BaCa2P2 (Cmc21)

BaCa2P2 was built from BaCa2As2 (Cmc21; itself made from Ba2CdAs2 by substitution) by replacing As by P.

Method
PBEsol: plane-wave DFT (VASP), gave the structure
MACE-MPA-0: machine-learned potential, relaxed for itself

Computing times, on virtual CPUs of a shared server
Method | k-points | One run
PBEsol (VASP) | 5×4×5 | 5 min on 1 CPU
MACE-MPA-0 | n/a | under 1 s on 1 CPU
One run is the wall time to compute the 10-atom cell from scratch, at fixed geometry with those k-points, plus any analysis of its bands, orbitals and charges, which differs between methods.

The formation energy's elemental references include orthorhombic P.

Structure
{"space_group": "Cmc21 (No. 36)", "abc_angstrom": [4.492, 18.142, 6.972], "angles": [90, 90, 90], "sites": [["Ca", "4a", 0, 0.0988, 0.9438], ["Ca", "4a", 0, 0.5284, 0.2696], ["P", "4a", 0, 0.0537, 0.5503], ["P", "4a", 0, 0.6722, 0.0606], ["Ba", "4a", 0, 0.3047, 0.0417]]}

Properties
Property | PBEsol | MACE-MPA-0
Band gap (eV) | 0.71 | n/a
Formation energy (eV/atom) | −1.098 | −1.090
Volume per atom (Å³) | 28.41 | 29.07
Bulk modulus (GPa) | n/a | 40
Harmonic-mean electron mass (m_e) | 0.353 | n/a
Harmonic-mean hole mass (m_e) | 0.52 | n/a

In PBEsol the gap is indirect; the valence edge is mainly P p; the conduction edge is mainly Ba d and Ca d. mBJ in the program VASP has no result, as it failed a test of convergence.

Stability
At 0 K, MACE-MPA-0 finds no imaginary vibration in a supercell of 40 atoms.